TiNbCuAl5 (P4/mmm)

The starting structure is that of Ti3Al5 (P4/mmm), with 1/3 of the Ti replaced by Cu and 1/3 of the Ti replaced by Nb in one ordered arrangement.

r2SCAN: meta-GGA DFT (VASP), gave the structure
PET-MAD-S 1.6: machine-learned potential, relaxed for itself

Computing times, on virtual CPUs of a shared Intel Xeon server
Method | k-points | One run
r2SCAN (VASP) | 10×10×4 | not given
r2SCAN (GPAW) | 10×10×4 | 2.4 min on 8 CPUs
PET-MAD-S 1.6 | n/a | under 1 s on 1 CPU
One run is the wall time to compute the 8-atom cell from scratch, at fixed geometry with those k-points, plus any analysis of its bands, orbitals and charges, which differs between methods.

The density of states is a broadened average over interpolated bands, and can be 20% or more from the value at the Fermi level itself.

data_TiNbCuAl5
_symmetry_space_group_name_H-M 'P4/mmm'
_symmetry_Int_Tables_number 123
_cell_length_a 3.798
_cell_length_b 3.798
_cell_length_c 8.562
_cell_angle_alpha 90
_cell_angle_beta 90
_cell_angle_gamma 90
loop_
_atom_site_label
_atom_site_fract_x
_atom_site_fract_y
_atom_site_fract_z
Al1 0 0.5 0.2571
Al2 0 0 0
Ti1 0 0 0.5
Cu1 0.5 0.5 0.5
Nb1 0.5 0.5 0

At 0 K, PET-MAD-S 1.6 finds a vibration that is very soft or unstable.

Method | Formation energy (eV/atom) | Volume per atom (Å³) | Bulk modulus (GPa) | Density of states at E_F (states/eV per atom)
r2SCAN | −0.299 | 15.44 | n/a | 0.68
PET-MAD-S 1.6 | −0.325 | 15.33 | 115 | n/a

It has no band gap in r2SCAN, and the states at the Fermi level are mainly Ti d and Nb d.